Computed properties of AgBrCl (Cm)

The starting structure is a calculated one from the Open Quantum Materials Database.

r2SCAN+D3(BJ): meta-GGA DFT (our DFT code), gave the structure
HSE06+D3(BJ): hybrid DFT (our DFT code), at the r2SCAN+D3(BJ) geometry
rVV10: plane-wave DFT (our DFT code), relaxed for itself
HISS: hybrid DFT (our DFT code), at the r2SCAN+D3(BJ) geometry

Computing times, on virtual CPUs of a shared AMD EPYC server
Method | k-points | One run
r2SCAN+D3(BJ) (our DFT code) | 12×12×7 | 1.8 min on 1 CPU
r2SCAN+D3(BJ) (VASP) | 12×12×7 | not given
rVV10 (our DFT code) | 12×12×7 | 73 s on 1 CPU
r2SCAN (VASP) | 12×12×7 | not given
mBEEF (VASP) | 12×12×7 | not given
HISS (our DFT code) | 11×11×7 | 1.7 min on 6 CPUs
HSE06+D3(BJ) (our DFT code) | 11×11×7 | 95 s on 6 CPUs
One run is the wall time to compute the 3-atom cell from scratch, at fixed geometry with those k-points, plus any analysis of its bands, orbitals and charges, which differs between methods.

The formation energy's elemental references include the Br2 molecule. The Fermi velocity is from interpolated bands, which at times puts it 10 to 20% too low. HSE06+D3(BJ) tends to make a metal's bands too wide and its moments too large, so a GGA is often nearer to measurement. HISS tends to make a metal's bands too wide and its moments too large, so a GGA is often nearer to measurement. HISS is a doubly range-separated hybrid on PBE, with exact exchange only at middle range. The density of states is a broadened average over interpolated bands, and can be 20% or more from the value at the Fermi level itself.

Monoclinic, Cm (No. 8), with a = 7.333 Å, b = 3.650 Å, c = 6.738 Å, β = 121.5°
Cl 2a (0.500, 0, 0.248)
Br 2a (0.496, 0, 0.726)
Ag 2a (0.004, 0, 0.002)

At 0 K, rVV10 finds no imaginary vibration at the zone centre.

Property | Method and value
Formation energy (eV/atom) | r2SCAN+D3(BJ) gives −0.507, rVV10 gives −0.519
Volume per atom (Å³) | r2SCAN+D3(BJ) gives 25.62, rVV10 gives 26.23
Bulk modulus (GPa) | rVV10 gives 25
Density of states at E_F (states/eV per atom) | r2SCAN+D3(BJ) gives 0.73, HSE06+D3(BJ) gives 0.62, rVV10 gives 0.71, HISS gives 0.62
Shear modulus (GPa) | rVV10 gives 8
Highest phonon at Γ (cm⁻¹) | rVV10 gives 221
Mean Fermi velocity (10⁵ m/s) | r2SCAN+D3(BJ) gives 3.2, HSE06+D3(BJ) gives 3.8, rVV10 gives 3.3, HISS gives 3.8

It has no band gap in r2SCAN+D3(BJ), and the states at the Fermi level are mainly Br p, Ag d and Cl p. It has none in HISS or HSE06+D3(BJ) either.